Relaxed structures: Sr5Zn6

In Sr5Zn6, one Zn atom in 18 (site 3 of 3) was replaced by Li, Mg or Ga. All runs used one cell of 33 atoms, in which the atoms and the lattice relaxed.

Sr5Zn6 (C2/m), relaxed in r2SCAN:
{"group": "C2/m", "cell": {"a": 4.577, "b": 31.601, "c": 4.523, "beta": 90.08}, "sites": [["Sr", "2a", 0, 0, 0], ["Sr", "4g", 0, 0.3869, 0], ["Sr", "4h", 0, 0.1951, 0.5], ["Zn", "4g", 0, 0.2704, 0], ["Zn", "4h", 0, 0.0808, 0.5], ["Zn", "4h", 0, 0.4602, 0.5]]}

Sr5Zn6 (C2/m), relaxed in PBEsol:
{"group": "C2/m", "cell": {"a": 4.53, "b": 31.321, "c": 4.414, "beta": 90.11}, "sites": [["Sr", "2a", 0, 0, 0], ["Sr", "4g", 0, 0.386, 0], ["Sr", "4h", 0, 0.1951, 0.5], ["Zn", "4g", 0, 0.271, 0], ["Zn", "4h", 0, 0.0814, 0.5], ["Zn", "4h", 0, 0.46, 0.5]]}

Sr5Zn6 (C2/m), relaxed in r2SCAN+D3(BJ)-ATM:
{"group": "C2/m", "cell": {"a": 4.561, "b": 31.371, "c": 4.478, "beta": 90.07}, "sites": [["Sr", "2a", 0, 0, 0], ["Sr", "4g", 0, 0.3863, 0], ["Sr", "4h", 0, 0.195, 0.5], ["Zn", "4g", 0, 0.2707, 0], ["Zn", "4h", 0, 0.0812, 0.5], ["Zn", "4h", 0, 0.46, 0.5]]}

Li substituting for Zn (site 3 of 3) in Sr5Zn6 (C2/m), 1 in 18, relaxed in r2SCAN:
33
Lattice="-4.54 0 4.5503 9.0715 0 4.5421 -2.2657 16.0185 -4.5462" pbc="T T T"
Zn -2.184 13.338 -2.315
Zn 0.021 14.749 -2.334
Sr 0 0.053 0
Zn -2.263 7.346 -0.001
Zn 2.263 7.346 0.001
Zn 0 8.632 0
Sr -4.508 12.329 -0.011
Sr 4.508 12.329 0.011
Sr 0 12.396 0
Zn 2.269 1.277 2.251
Zn -2.27 1.438 2.275
Zn 0.01 2.632 2.279
Zn 4.536 2.601 2.271
Sr -4.532 6.245 2.265
Sr -0.008 6.245 2.285
Sr 4.536 6.255 2.271
Sr -2.27 9.747 2.275
Sr 2.251 9.74 2.283
Sr 6.82 9.74 2.259
Zn 2.184 13.338 2.315
Zn -2.27 13.412 2.275
Zn -0.021 14.749 2.334
Li 4.536 14.809 2.271
Sr 4.489 0.018 4.536
Sr 2.266 3.627 4.546
Sr 6.8 3.668 4.513
Zn 2.266 7.338 4.546
Zn 4.541 8.642 4.538
Sr 0.042 0.018 4.557
Sr -2.269 3.668 4.579
Zn -0.009 8.642 4.555
Zn 2.262 1.277 6.841
Zn 4.521 2.632 6.813

Li substituting for Zn (site 3 of 3) in Sr5Zn6 (C2/m), 1 in 18, relaxed in PBEsol:
33
Lattice="-4.5258 0 4.4347 9.0385 0 4.4221 -2.2563 15.77 -4.4284" pbc="T T T"
Zn -2.185 13.131 -2.254
Zn 0.022 14.514 -2.263
Sr 0 0.051 0
Zn -2.256 7.218 -0.004
Zn 2.256 7.218 0.004
Zn 0 8.521 0
Sr -4.49 12.113 -0.005
Sr 4.49 12.113 0.005
Sr 0 12.173 0
Zn 2.262 1.266 2.195
Zn -2.263 1.395 2.217
Zn 0.01 2.596 2.217
Zn 4.519 2.57 2.211
Sr -4.516 6.147 2.209
Sr -0.01 6.147 2.226
Sr 4.519 6.155 2.211
Sr -2.263 9.597 2.217
Sr 2.243 9.597 2.224
Sr 6.795 9.597 2.198
Zn -2.263 13.195 2.217
Li 4.519 14.558 2.211
Zn 2.185 13.131 2.254
Zn -0.022 14.514 2.263
Sr 0.04 0.018 4.439
Sr 4.473 0.018 4.418
Sr 2.256 3.599 4.428
Sr 6.775 3.634 4.399
Zn 2.256 7.21 4.428
Zn -0.01 8.529 4.441
Zn 4.523 8.529 4.416
Sr -2.262 3.634 4.458
Zn 4.503 2.596 6.639
Zn 2.251 1.266 6.662

Li substituting for Zn (site 3 of 3) in Sr5Zn6 (C2/m), 1 in 18, relaxed in r2SCAN+D3(BJ)-ATM:
33
Lattice="-4.5416 0 4.4997 9.0759 0 4.4929 -2.2672 15.8459 -4.4963" pbc="T T T"
Zn -2.188 13.194 -2.29
Zn 0.022 14.586 -2.307
Sr 0 0.052 0
Zn -2.264 7.261 -0.003
Zn 2.264 7.261 0.003
Zn 0 8.55 0
Sr -4.508 12.182 -0.014
Sr 0 12.245 0
Sr 4.508 12.182 0.014
Zn 2.271 1.269 2.227
Zn -2.271 1.421 2.25
Zn 4.538 2.58 2.246
Sr -4.532 6.173 2.24
Sr 4.538 6.182 2.246
Sr -2.271 9.647 2.25
Sr 6.823 9.64 2.233
Zn -2.271 13.258 2.25
Li 4.538 14.646 2.246
Zn 0.009 2.608 2.254
Sr -0.009 6.173 2.26
Sr 2.253 9.64 2.26
Zn 2.188 13.194 2.29
Zn -0.022 14.586 2.307
Sr 0.042 0.017 4.505
Sr 4.493 0.017 4.488
Sr -2.27 3.644 4.529
Sr 2.267 3.604 4.496
Sr 6.804 3.644 4.464
Zn 2.267 7.249 4.496
Zn -0.009 8.556 4.507
Zn 4.543 8.556 4.486
Zn 4.525 2.608 6.738
Zn 2.263 1.269 6.765

Mg substituting for Zn (site 3 of 3) in Sr5Zn6 (C2/m), 1 in 18, relaxed in r2SCAN:
33
Lattice="-4.5867 0 4.5519 9.1589 0 4.5379 -2.2861 15.9203 -4.5449" pbc="T T T"
Zn -2.202 13.251 -2.308
Zn 0.011 14.659 -2.345
Sr 0 0.086 0
Zn -2.289 7.295 -0.001
Zn 2.289 7.295 0.001
Zn 0 8.574 0
Sr -4.555 12.216 0.036
Sr 4.555 12.216 -0.036
Sr 0 12.321 0
Zn 2.282 1.284 2.258
Zn -2.293 1.463 2.276
Zn 0.008 2.617 2.288
Zn 4.579 2.592 2.269
Sr -4.578 6.208 2.27
Sr -0.009 6.208 2.282
Sr 4.579 6.22 2.269
Sr -2.293 9.662 2.276
Sr 2.283 9.67 2.27
Sr 6.876 9.67 2.268
Zn -2.293 13.338 2.276
Zn 2.202 13.251 2.308
Zn -0.011 14.659 2.345
Mg 4.579 14.697 2.269
Sr 4.52 0.035 4.504
Sr 2.286 3.617 4.545
Sr 6.866 3.654 4.506
Zn 2.286 7.3 4.545
Zn -0.008 8.579 4.546
Zn 4.58 8.579 4.543
Sr 0.052 0.035 4.585
Sr -2.294 3.654 4.584
Zn 2.29 1.284 6.832
Zn 4.564 2.617 6.802

Mg substituting for Zn (site 3 of 3) in Sr5Zn6 (C2/m), 1 in 18, relaxed in PBEsol:
33
Lattice="-4.5595 0 4.4287 9.101 0 4.4113 -2.2707 15.7541 -4.42" pbc="T T T"
Zn -2.186 13.101 -2.265
Zn 0.015 14.497 -2.296
Sr 0 0.093 0
Zn -2.274 7.208 -0.003
Zn 2.274 7.208 0.003
Zn 0 8.508 0
Sr -4.516 12.055 0.028
Sr 4.516 12.055 -0.028
Sr 0 12.169 0
Zn 2.271 1.273 2.182
Zn -2.28 1.442 2.214
Zn 0.009 2.606 2.219
Zn 4.55 2.573 2.206
Sr -4.55 6.146 2.21
Sr -0.009 6.146 2.219
Sr 4.55 6.152 2.206
Sr -2.28 9.564 2.214
Sr 2.264 9.571 2.213
Sr 6.837 9.571 2.198
Zn -2.28 13.187 2.214
Mg 4.55 14.532 2.206
Zn 2.186 13.101 2.265
Zn -0.015 14.497 2.296
Sr 4.479 0.034 4.386
Sr 2.271 3.599 4.42
Sr 6.822 3.646 4.384
Zn 2.271 7.204 4.42
Zn -0.011 8.507 4.427
Zn 4.552 8.507 4.413
Sr 0.063 0.034 4.454
Sr -2.281 3.646 4.456
Zn 4.532 2.606 6.621
Zn 2.271 1.273 6.658

Mg substituting for Zn (site 3 of 3) in Sr5Zn6 (C2/m), 1 in 18, relaxed in r2SCAN+D3(BJ)-ATM:
33
Lattice="-4.5828 0 4.4997 9.1532 0 4.4878 -2.2852 15.7733 -4.4938" pbc="T T T"
Zn -2.202 13.125 -2.287
Zn 0.012 14.518 -2.324
Sr 0 0.086 0
Zn -2.287 7.224 -0.002
Zn 2.287 7.224 0.002
Zn 0 8.505 0
Sr -4.55 12.084 0.032
Sr 4.55 12.084 -0.032
Sr 0 12.192 0
Zn 2.282 1.276 2.229
Zn -2.291 1.451 2.25
Zn 4.577 2.576 2.244
Sr -4.574 6.149 2.245
Sr 4.577 6.158 2.244
Sr -2.291 9.577 2.25
Sr 2.281 9.582 2.246
Sr 6.872 9.582 2.242
Zn -2.291 13.203 2.25
Mg 4.577 14.557 2.244
Zn 0.008 2.602 2.261
Sr -0.009 6.149 2.255
Zn 2.202 13.125 2.287
Zn -0.012 14.518 2.324
Sr 0.056 0.033 4.53
Sr 4.515 0.033 4.457
Sr -2.291 3.638 4.532
Sr 2.285 3.599 4.494
Sr 6.862 3.638 4.456
Zn 2.285 7.223 4.494
Zn -0.007 8.504 4.496
Zn 4.578 8.504 4.491
Zn 4.562 2.602 6.726
Zn 2.288 1.276 6.758

Ga substituting for Zn (site 3 of 3) in Sr5Zn6 (C2/m), 1 in 18, relaxed in r2SCAN:
33
Lattice="-4.5635 0 4.5125 9.1238 0 4.5094 -2.2802 15.8957 -4.511" pbc="T T T"
Zn -2.305 13.338 -2.229
Zn -0.013 14.627 -2.197
Zn -2.284 7.296 0.001
Zn 2.284 7.296 -0.001
Zn 0 8.6 0
Sr -4.578 12.316 0.031
Sr 0 12.281 0
Sr 4.578 12.316 -0.031
Sr -2.308 15.886 0.018
Sr 2.308 15.886 -0.018
Zn 2.305 13.338 2.229
Zn 0.013 14.627 2.197
Zn -2.282 1.243 2.256
Zn 2.265 1.259 2.283
Zn -0.002 2.569 2.253
Zn 4.562 2.567 2.255
Sr -4.567 6.209 2.259
Sr 0.003 6.209 2.253
Sr 4.562 6.204 2.255
Sr -2.282 9.688 2.256
Sr 2.289 9.701 2.25
Sr 6.835 9.701 2.259
Zn -2.282 13.324 2.256
Ga 4.562 14.64 2.255
Sr -2.28 3.586 4.509
Sr 2.28 3.609 4.511
Sr 6.84 3.586 4.513
Zn 2.28 7.306 4.511
Zn 0.002 8.607 4.508
Zn 4.558 8.607 4.514
Sr 2.28 15.875 4.511
Zn 2.295 1.259 6.739
Zn 4.562 2.569 6.769

Ga substituting for Zn (site 3 of 3) in Sr5Zn6 (C2/m), 1 in 18, relaxed in PBEsol:
33
Lattice="-4.5202 0 4.4155 9.0354 0 4.4106 -2.2576 15.7234 -4.4131" pbc="T T T"
Zn -2.277 13.173 -2.183
Zn -0.011 14.464 -2.166
Zn -2.263 7.199 0.003
Zn 2.263 7.199 -0.003
Zn 0 8.519 0
Sr 0 12.128 0
Sr -4.535 12.15 0.029
Sr 4.535 12.15 -0.029
Sr -2.281 15.716 0.018
Sr 2.281 15.716 -0.018
Zn -2.26 1.245 2.208
Zn 2.248 1.254 2.234
Zn -0.003 2.556 2.208
Zn 4.518 2.562 2.205
Sr -4.523 6.136 2.212
Sr 0.002 6.136 2.204
Sr 4.518 6.134 2.205
Sr -2.26 9.586 2.208
Sr 2.267 9.596 2.199
Sr 6.768 9.596 2.212
Zn -2.26 13.163 2.208
Zn 2.277 13.173 2.183
Zn 0.011 14.464 2.166
Ga 4.518 14.478 2.205
Sr -2.259 3.574 4.413
Sr 2.258 3.598 4.413
Sr 6.774 3.574 4.413
Zn 2.258 7.207 4.413
Zn 0.003 8.526 4.409
Zn 4.512 8.526 4.417
Sr 2.258 15.71 4.413
Zn 2.268 1.254 6.593
Zn 4.518 2.556 6.619

Ga substituting for Zn (site 3 of 3) in Sr5Zn6 (C2/m), 1 in 18, relaxed in r2SCAN+D3(BJ)-ATM:
33
Lattice="-4.5484 0 4.4709 9.0949 0 4.4691 -2.2732 15.777 -4.47" pbc="T T T"
Zn -2.298 13.224 -2.206
Zn -0.014 14.514 -2.175
Zn -2.277 7.233 0.001
Zn 2.277 7.233 -0.001
Zn 0 8.542 0
Sr -4.564 12.207 0.033
Sr 0 12.17 0
Sr 4.564 12.207 -0.033
Sr -2.302 15.768 0.019
Sr 2.302 15.768 -0.019
Zn -2.274 1.241 2.235
Zn -0.002 2.561 2.234
Zn 4.547 2.561 2.235
Sr -4.551 6.158 2.239
Sr 0.003 6.158 2.232
Sr 4.547 6.155 2.235
Sr -2.274 9.618 2.235
Sr 2.283 9.632 2.228
Sr 6.812 9.632 2.241
Zn -2.274 13.215 2.235
Zn 2.298 13.224 2.206
Zn 0.014 14.514 2.175
Ga 4.547 14.527 2.235
Zn 2.258 1.254 2.266
Sr -2.272 3.575 4.468
Sr 2.273 3.602 4.47
Sr 6.819 3.575 4.472
Zn 2.273 7.244 4.47
Zn 0.003 8.55 4.465
Zn 4.543 8.55 4.475
Sr 2.273 15.757 4.47
Zn 2.288 1.254 6.674
Zn 4.548 2.561 6.706
